Relaxed structures: Ni3Sn2Sb2

Films of Ni3Sn2Sb2 with (001) faces were cut to different thicknesses. Each has the bulk's composition, and bare surfaces. Indices refer to the conventional cell of the ordered crystal (C2/m). The in-plane lattice was held at the bulk's, and all atoms relaxed.

Ni3Sn2Sb2 (C2/m), relaxed in PBEsol (VASP):
{"group": "C2/m", "cell": {"a": 12.104, "b": 4.022, "c": 5.301, "beta": 105.37}, "sites": [["Ni", "2a", 0, 0, 0], ["Ni", "4i", 0.2183, 0, 0.3383], ["Sb", "4i", 0.0735, 0.5, 0.3116], ["Sn", "4i", 0.1721, 0, 0.8162]]}

The (001) surface of Ni3Sn2Sb2 (C2/m), 5.1 Å film, relaxed in PBEsol (VASP):
7
Lattice="6.3773 -0.0003 0 -1.2684 3.8173 0 0 0 16.4581" pbc="T T F"
Sb 1.143 2.499 6.72
Ni 3.334 1.108 6.895
Sn 4.218 3.521 7.055
Ni 1.333 0.443 8.229
Sn 3.558 1.182 9.403
Ni 4.442 3.595 9.563
Sb 0.255 2.204 9.738

The (001) surface of Ni3Sn2Sb2 (C2/m), 10.2 Å film, relaxed in PBEsol (VASP):
14
Lattice="6.3773 -0.0003 0 -1.2684 3.8173 0 0 0 21.5695" pbc="T T F"
Sb 1.07 2.475 6.622
Ni 3.259 1.083 6.819
Sn 4.161 3.502 7.172
Ni 1.284 0.427 8.28
Sn 3.544 1.178 9.25
Sb 0.244 2.201 9.783
Ni 4.359 3.568 9.916
Ni 4.75 1.578 11.653
Sb 2.487 2.946 11.786
Sn 0.456 0.151 12.32
Ni 2.716 0.902 13.29
Sn 4.948 1.644 14.397
Ni 0.741 0.246 14.75
Sb 1.662 2.672 14.947

The (001) surface of Ni3Sn2Sb2 (C2/m), 15.3 Å film, relaxed in PBEsol (VASP):
21
Lattice="6.3773 -0.0003 0 -1.2684 3.8173 0 0 0 26.681" pbc="T T F"
Sb 1.098 2.484 6.619
Ni 3.276 1.089 6.823
Sn 4.169 3.505 7.163
Ni 1.279 0.425 8.252
Sn 3.54 1.176 9.247
Sb 0.235 2.197 9.764
Ni 4.38 3.575 9.959
Ni 4.702 1.562 11.646
Sb 2.433 2.928 11.732
Sn 0.434 0.144 12.394
Ni 2.667 0.886 13.34
Sn 4.9 1.628 14.287
Sb 1.632 2.662 14.949
Ni 0.631 0.21 15.035
Ni -0.315 2.015 16.722
Sb 3.83 3.392 16.917
Sn 1.794 0.596 17.434
Ni 4.055 1.347 18.429
Sn -0.104 2.085 19.518
Ni 2.057 0.684 19.858
Sb 2.967 3.105 20.062
